Relaxed structures: VAl3

In VAl3, one Al atom in 27 (site 2 of 2) was replaced by Ta or Re. All runs used one cell of 36 atoms, in which the atoms and the lattice relaxed.

Ta substituting for Al (site 2 of 2) in VAl3 (I4/mmm), 1 in 27, relaxed in r2SCAN (our DFT code):
{"group": "I-4m2", "cell": {"a": 11.315, "c": 8.229}, "sites": [["Al", "2b", 0, 0, 0.5], ["Al", "2d", 0, 0.5, 0.75], ["Al", "8g", 0.1668, 0.1668, 0], ["Al", "8h", 0.1662, 0.3338, 0.75], ["Al", "8h", 0.1696, 0.3304, 0.25], ["Al", "8i", 0, 0.1661, 0.75], ["Al", "8i", 0, 0.1666, 0.252], ["Al", "8i", 0, 0.3322, 0.498], ["Ta", "2c", 0, 0.5, 0.25], ["V", "2a", 0, 0, 0], ["V", "8g", 0.1661, 0.1661, 0.5], ["V", "8i", 0, 0.3344, 0.0045]]}

Ta substituting for Al (site 2 of 2) in VAl3 (I4/mmm), 1 in 27, relaxed in PBEsol (our DFT code):
{"group": "I-4m2", "cell": {"a": 11.292, "c": 8.233}, "sites": [["Al", "2b", 0, 0, 0.5], ["Al", "2d", 0, 0.5, 0.75], ["Al", "8g", 0.1668, 0.1668, 0], ["Al", "8h", 0.1661, 0.3339, 0.75], ["Al", "8h", 0.1694, 0.3306, 0.25], ["Al", "8i", 0, 0.1662, 0.75], ["Al", "8i", 0, 0.1665, 0.2521], ["Al", "8i", 0, 0.3325, 0.4977], ["Ta", "2c", 0, 0.5, 0.25], ["V", "2a", 0, 0, 0], ["V", "8g", 0.1661, 0.1661, 0.5], ["V", "8i", 0, 0.3342, 0.005]]}

Ta substituting for Al (site 2 of 2) in VAl3 (I4/mmm), 1 in 27, relaxed in r2SCAN-L (VASP):
{"group": "I-4m2", "cell": {"a": 11.284, "c": 8.207}, "sites": [["Al", "2b", 0, 0, 0.5], ["Al", "2d", 0, 0.5, 0.75], ["Al", "8g", 0.1668, 0.1668, 0], ["Al", "8h", 0.1663, 0.3337, 0.75], ["Al", "8h", 0.1698, 0.3302, 0.25], ["Al", "8i", 0, 0.1661, 0.7502], ["Al", "8i", 0, 0.1668, 0.252], ["Al", "8i", 0, 0.3322, 0.4988], ["Ta", "2c", 0, 0.5, 0.25], ["V", "2a", 0, 0, 0], ["V", "8g", 0.1661, 0.1661, 0.5], ["V", "8i", 0, 0.334, 0.0038]]}

Ta substituting for Al (site 2 of 2) in VAl3 (I4/mmm), 1 in 27, relaxed in HSE06 (our DFT code):
{"group": "I-4m2", "cell": {"a": 11.297, "c": 8.226}, "sites": [["Al", "2a", 0, 0, 0], ["Al", "2c", 0, 0.5, 0.25], ["Al", "8g", 0.1669, 0.1669, 0.5], ["Al", "8h", 0.1665, 0.3335, 0.25], ["Al", "8h", 0.1694, 0.3306, 0.75], ["Al", "8i", 0, 0.1662, 0.752], ["Al", "8i", 0, 0.1662, 0.2497], ["Al", "8i", 0, 0.3319, 0.9977], ["Ta", "2d", 0, 0.5, 0.75], ["V", "2b", 0, 0, 0.5], ["V", "8g", 0.1662, 0.1662, 0], ["V", "8i", 0, 0.3354, 0.5051]]}

Ta substituting for Al (site 2 of 2) in VAl3 (I4/mmm), 1 in 27, relaxed in HISS (our DFT code):
{"group": "I-4m2", "cell": {"a": 11.262, "c": 8.184}, "sites": [["Al", "2a", 0, 0, 0], ["Al", "2d", 0, 0.5, 0.75], ["Al", "8g", 0.1668, 0.1668, 0], ["Al", "8g", 0.1692, 0.1692, 0.5], ["Al", "8h", 0.167, 0.333, 0.25], ["Al", "8i", 0, 0.1682, 0.7478], ["Al", "8i", 0, 0.3336, 0.9997], ["Al", "8i", 0, 0.3339, 0.5017], ["Ta", "2b", 0, 0, 0.5], ["V", "2c", 0, 0.5, 0.25], ["V", "8h", 0.1662, 0.3338, 0.75], ["V", "8i", 0, 0.1644, 0.2548]]}

Re substituting for Al (site 2 of 2) in VAl3 (I4/mmm), 1 in 27, relaxed in r2SCAN (our DFT code):
{"group": "I-4m2", "cell": {"a": 11.275, "c": 8.196}, "sites": [["Al", "2b", 0, 0, 0.5], ["Al", "2d", 0, 0.5, 0.75], ["Al", "8g", 0.1673, 0.1673, 0], ["Al", "8h", 0.1664, 0.3336, 0.75], ["Al", "8h", 0.1664, 0.3336, 0.25], ["Al", "8i", 0, 0.1638, 0.2518], ["Al", "8i", 0, 0.1681, 0.7485], ["Al", "8i", 0, 0.3349, 0.4911], ["Re", "2c", 0, 0.5, 0.25], ["V", "2a", 0, 0, 0], ["V", "8g", 0.1659, 0.1659, 0.5], ["V", "8i", 0, 0.3337, 0.005]]}

Re substituting for Al (site 2 of 2) in VAl3 (I4/mmm), 1 in 27, relaxed in PBEsol (our DFT code):
{"group": "I-4m2", "cell": {"a": 11.252, "c": 8.201}, "sites": [["Al", "2a", 0, 0, 0], ["Al", "2c", 0, 0.5, 0.25], ["Al", "8g", 0.1672, 0.1672, 0.5], ["Al", "8h", 0.1662, 0.3338, 0.75], ["Al", "8h", 0.1664, 0.3336, 0.25], ["Al", "8i", 0, 0.1638, 0.752], ["Al", "8i", 0, 0.1681, 0.2484], ["Al", "8i", 0, 0.3355, 0.991], ["Re", "2d", 0, 0.5, 0.75], ["V", "2b", 0, 0, 0.5], ["V", "8g", 0.1658, 0.1658, 0], ["V", "8i", 0, 0.3332, 0.5055]]}

Re substituting for Al (site 2 of 2) in VAl3 (I4/mmm), 1 in 27, relaxed in r2SCAN-L (VASP):
{"group": "I-4m2", "cell": {"a": 11.245, "c": 8.173}, "sites": [["Al", "2a", 0, 0, 0], ["Al", "2c", 0, 0.5, 0.25], ["Al", "8g", 0.1673, 0.1673, 0.5], ["Al", "8h", 0.1664, 0.3336, 0.25], ["Al", "8h", 0.1667, 0.3333, 0.75], ["Al", "8i", 0, 0.164, 0.7519], ["Al", "8i", 0, 0.1679, 0.2489], ["Al", "8i", 0, 0.3347, 0.9916], ["Re", "2d", 0, 0.5, 0.75], ["V", "2b", 0, 0, 0.5], ["V", "8g", 0.1659, 0.1659, 0], ["V", "8i", 0, 0.3333, 0.5046]]}

Re substituting for Al (site 2 of 2) in VAl3 (I4/mmm), 1 in 27, relaxed in HSE06 (our DFT code):
{"group": "I-4m2", "cell": {"a": 11.258, "c": 8.189}, "sites": [["Al", "2b", 0, 0, 0.5], ["Al", "2d", 0, 0.5, 0.75], ["Al", "8g", 0.1675, 0.1675, 0], ["Al", "8h", 0.1666, 0.3334, 0.75], ["Al", "8h", 0.1666, 0.3334, 0.25], ["Al", "8i", 0, 0.1631, 0.2513], ["Al", "8i", 0, 0.1685, 0.7484], ["Al", "8i", 0, 0.3341, 0.4903], ["Re", "2c", 0, 0.5, 0.25], ["V", "2a", 0, 0, 0], ["V", "8g", 0.1661, 0.1661, 0.5], ["V", "8i", 0, 0.3359, 0.0063]]}

Re substituting for Al (site 2 of 2) in VAl3 (I4/mmm), 1 in 27, relaxed in HISS (our DFT code):
{"group": "I-4m2", "cell": {"a": 11.224, "c": 8.146}, "sites": [["Al", "2b", 0, 0, 0.5], ["Al", "2d", 0, 0.5, 0.75], ["Al", "8g", 0.1676, 0.1676, 0], ["Al", "8h", 0.1667, 0.3333, 0.75], ["Al", "8h", 0.1667, 0.3333, 0.25], ["Al", "8i", 0, 0.1629, 0.2508], ["Al", "8i", 0, 0.1687, 0.7486], ["Al", "8i", 0, 0.3339, 0.49], ["Re", "2c", 0, 0.5, 0.25], ["V", "2a", 0, 0, 0], ["V", "8g", 0.1662, 0.1662, 0.5], ["V", "8i", 0, 0.3366, 0.0064]]}
